Relaxed structures: Sc2InAlN4

One point defect at a time was put into Sc2InAlN4: N vacancy (next to 1 Al and 3 Sc); Al vacancy; Sc-on-Al antisite. The perfect cell has 32 atoms. Its lattice was held, and the atoms relaxed.

Sc2InAlN4 (P3m1), relaxed in PBEsol (VASP):
{"group": "P3m1", "cell": {"a": 3.448, "c": 10.499}, "sites": [["Al", "1b", "1/3", "2/3", 0.0005], ["In", "1b", "1/3", "2/3", 0.4977], ["N", "1b", "1/3", "2/3", 0.1781], ["N", "1b", "1/3", "2/3", 0.7074], ["N", "1c", "2/3", "1/3", 0.4296], ["N", "1c", "2/3", "1/3", 0.9603], ["Sc", "1c", "2/3", "1/3", 0.2273], ["Sc", "1c", "2/3", "1/3", 0.759]]}

A neutral N vacancy (next to 1 Al and 3 Sc) in Sc2InAlN4 (P3m1), 32-atom cell, spin-polarized, relaxed in PBEsol (VASP):
{"group": "P3m1", "cell": {"a": 6.895, "c": 10.499}, "sites": [["Al", "1a", 0, 0, 0.0061], ["Al", "3d", 0.5012, 0.0023, 0.0015], ["In", "1a", 0, 0, 0.4952], ["In", "3d", 0.0022, 0.5011, 0.4962], ["N", "1a", 0, 0, 0.7046], ["N", "1c", "2/3", "1/3", 0.4314], ["N", "1c", "2/3", "1/3", 0.9608], ["N", "3d", 0.0015, 0.5008, 0.7079], ["N", "3d", 0.0033, 0.5016, 0.1795], ["N", "3d", 0.1658, 0.3316, 0.9649], ["N", "3d", 0.1662, 0.3324, 0.4244], ["Sc", "1c", "2/3", "1/3", 0.2307], ["Sc", "1c", "2/3", "1/3", 0.7579], ["Sc", "3d", 0.166, 0.332, 0.2231], ["Sc", "3d", 0.1663, 0.3326, 0.7609]]}

A neutral Al vacancy in Sc2InAlN4 (P3m1), 32-atom cell, spin-polarized, relaxed in PBEsol (VASP):
{"group": "P3m1", "cell": {"a": 6.895, "c": 10.499}, "sites": [["Al", "3d", 0.503, 0.0061, 0.0048], ["In", "1a", 0, 0, 0.4988], ["In", "3d", 0.0033, 0.5016, 0.4962], ["N", "1a", 0, 0, 0.1813], ["N", "1a", 0, 0, 0.7085], ["N", "1c", "2/3", "1/3", 0.4361], ["N", "1c", "2/3", "1/3", 0.9573], ["N", "3d", 0.0014, 0.5007, 0.7041], ["N", "3d", 0.1657, 0.3315, 0.4257], ["N", "3d", 0.1956, 0.3913, 0.9596], ["N", "3d", 0.5029, 0.0059, 0.1815], ["Sc", "1c", "2/3", "1/3", 0.2367], ["Sc", "1c", "2/3", "1/3", 0.7538], ["Sc", "3d", 0.1677, 0.3354, 0.2226], ["Sc", "3d", 0.1678, 0.3356, 0.7612]]}

A neutral Sc-on-Al antisite in Sc2InAlN4 (P3m1), 32-atom cell, relaxed in PBEsol (VASP):
{"group": "P3m1", "cell": {"a": 6.895, "c": 10.499}, "sites": [["Al", "3d", 0.0087, 0.5044, 0.001], ["In", "1a", 0, 0, 0.5055], ["In", "3d", 0.5018, 0.0035, 0.496], ["N", "1a", 0, 0, 0.1814], ["N", "1a", 0, 0, 0.7215], ["N", "1c", "2/3", "1/3", 0.4237], ["N", "1c", "2/3", "1/3", 0.9638], ["N", "3d", 0.0034, 0.5017, 0.1794], ["N", "3d", 0.1652, 0.3304, 0.4337], ["N", "3d", 0.1771, 0.3543, 0.9559], ["N", "3d", 0.5019, 0.0039, 0.7039], ["Sc", "1a", 0, 0, 0.9884], ["Sc", "1c", "2/3", "1/3", 0.221], ["Sc", "1c", "2/3", "1/3", 0.762], ["Sc", "3d", 0.1667, 0.3334, 0.2315], ["Sc", "3d", 0.1704, 0.3409, 0.756]]}
